Relaxed structures: MoP

In MoP at 10 GPa, every Mo atom was replaced by Ta or W. Each began in the structure of MoP, and the atoms and the lattice relaxed at 10 GPa within its symmetry.

TaP (P-6m2), at 10 GPa, relaxed in PBE (Quantum ESPRESSO):
{"group": "P-6m2", "cell": {"a": 3.254, "c": 3.312}, "sites": [["P", "1b", 0, 0, 0.5], ["Ta", "1e", "2/3", "1/3", 0]]}

WP (P-6m2), at 10 GPa, relaxed in PBE (Quantum ESPRESSO):
{"group": "P-6m2", "cell": {"a": 3.192, "c": 3.191}, "sites": [["P", "1b", 0, 0, 0.5], ["W", "1e", "2/3", "1/3", 0]]}
